Relaxed structures: NpCl3

Films of NpCl3 with (0001) faces were cut to different thicknesses. Each has the bulk's composition, and bare surfaces. The in-plane lattice was held at the bulk's, and all atoms relaxed.

The (0001) surface of NpCl3 (P63/m), 4.2 Å film, spin-polarized, relaxed in PBEsol:
8
Lattice="7.2911 0 0 -3.6455 6.3143 0 0 0 15.1062" pbc="T T F"
Cl 2.829 0 6.065
Cl -1.415 2.45 6.065
Cl 2.231 3.864 6.065
Np 3.646 2.105 7.553
Np 0 4.21 7.553
Cl 4.462 0 9.041
Cl 1.415 2.45 9.041
Cl -2.231 3.864 9.041

The (0001) surface of NpCl3 (P63/m), 6.3 Å film, spin-polarized, relaxed in PBEsol:
12
Lattice="7.2911 0 0 -3.6455 6.3143 0 0 0 17.2125" pbc="T T F"
Cl -1.039 2.563 6.364
Cl 1.946 4.132 6.364
Cl -0.906 5.933 6.364
Np 3.646 2.105 6.752
Cl 4.908 0.471 8.606
Cl 1.599 1.828 8.606
Cl 4.429 4.015 8.606
Np 0 4.21 8.606
Np 3.646 2.105 10.46
Cl -1.039 2.563 10.849
Cl 1.946 4.132 10.849
Cl -0.906 5.933 10.849

The (0001) surface of NpCl3 (P63/m), 8.4 Å film, spin-polarized, relaxed in PBEsol:
16
Lattice="7.2911 0 0 -3.6455 6.3143 0 0 0 19.3187" pbc="T T F"
Cl 2.751 0 4.817
Cl -1.375 2.382 4.817
Cl 2.27 3.932 4.817
Np 3.646 2.105 6.271
Np 0 4.21 6.27
Cl 4.542 0 7.722
Cl 1.374 2.381 7.722
Cl -2.271 3.933 7.722
Cl 2.749 0 11.597
Cl -1.375 2.381 11.597
Cl 2.271 3.933 11.597
Np 3.646 2.105 13.049
Np 0 4.21 13.048
Cl 4.541 0 14.502
Cl 1.375 2.382 14.502
Cl -2.27 3.932 14.502

The (0001) surface of NpCl3 (P63/m), 10.5 Å film, spin-polarized, relaxed in PBEsol:
20
Lattice="7.2911 0 0 -3.6455 6.3143 0 0 0 21.4249" pbc="T T F"
Cl -1.063 2.55 6.333
Cl 1.968 4.119 6.333
Cl -0.905 5.959 6.333
Np 3.646 2.105 6.866
Np 0 4.21 8.466
Cl 4.873 0.498 8.707
Cl 1.64 1.846 8.707
Cl 4.424 3.971 8.707
Np 3.646 2.105 10.712
Cl -0.821 2.533 10.712
Cl 1.863 4.337 10.712
Cl -1.042 5.759 10.712
Cl 4.873 0.498 12.718
Cl 1.64 1.846 12.718
Cl 4.424 3.971 12.718
Np 0 4.21 12.959
Np 3.646 2.105 14.559
Cl -1.063 2.55 15.091
Cl 1.968 4.119 15.091
Cl -0.905 5.959 15.091
